TaPdTe2 (P21/c)

The starting structure is a calculated one from the Alexandria database (agm003619158).

How was it computed?
The geometry is from r2SCAN+D3(BJ) (our DFT code, 500 eV cutoff) under symmetry constraints. Single-point runs followed with vdW-DF3-opt2 (Quantum ESPRESSO) and all-electron LDA (VWN) (FLEUR). Values from rVV10 (our DFT code) follow a separate relaxation.

Computing times, on virtual CPUs of a shared AMD EPYC server
Method | k-points | One run
r2SCAN+D3(BJ) (our DFT code) | 4×5×4 | 1.7 min on 2 CPUs
r2SCAN+D3(BJ) (VASP) | 4×5×4 | not given
rVV10 (our DFT code) | 4×5×4 | 65 s on 2 CPUs
vdW-DF3-opt2 (Quantum ESPRESSO) | 4×5×4 | not given
LDA (VWN) (FLEUR) | 4×5×4 | not given
r2SCAN+D3(BJ) (our DFT code, second run) | 4×5×4 | 97 s on 2 CPUs
HSE06+D3(BJ) (our DFT code) | 4×5×4 | 2.2 min on 8 CPUs
One run is the wall time to compute the 16-atom cell from scratch, at fixed geometry with those k-points, plus any analysis of its bands, orbitals and charges, which differs between methods.

vdW-DF3-opt2 is a nonlocal van der Waals functional of the third generation, whose exchange and kernel were fitted together to molecular dimers. The density of states is a broadened average over interpolated bands, and can be 20% or more from the value at the Fermi level itself.

Where are the atoms?
data_TaPdTe2
_symmetry_space_group_name_H-M 'P21/c'
_symmetry_Int_Tables_number 14
_cell_length_a 8.354
_cell_length_b 6.341
_cell_length_c 8.333
_cell_angle_alpha 90
_cell_angle_beta 118.54
_cell_angle_gamma 90
loop_
_atom_site_label
_atom_site_fract_x
_atom_site_fract_y
_atom_site_fract_z
Pd1 0.1293 0.1442 0.0593
Te1 0.2244 0.7278 0.1375
Te2 0.3274 0.2385 0.4086
Ta1 0.0201 0.9813 0.3061

What is known of its stability?
At 0 K, rVV10 finds no imaginary vibration at the zone centre.

What does the calculation predict?
Property | Method and value
Formation energy (eV/atom) | r2SCAN+D3(BJ) gives −0.390, rVV10 gives −0.271
Volume per atom (Å³) | r2SCAN+D3(BJ) gives 24.24, rVV10 gives 25.28
Bulk modulus (GPa) | rVV10 gives 43
Density of states within 0.4 eV of E_F (states/eV per atom) | r2SCAN+D3(BJ) gives 0.38, rVV10 gives 0.45, vdW-DF3-opt2 gives 0.43, LDA (VWN) gives 0.44
Shear modulus (GPa) | rVV10 gives 17
Highest phonon at Γ (cm⁻¹) | rVV10 gives 223

It has no band gap in r2SCAN+D3(BJ).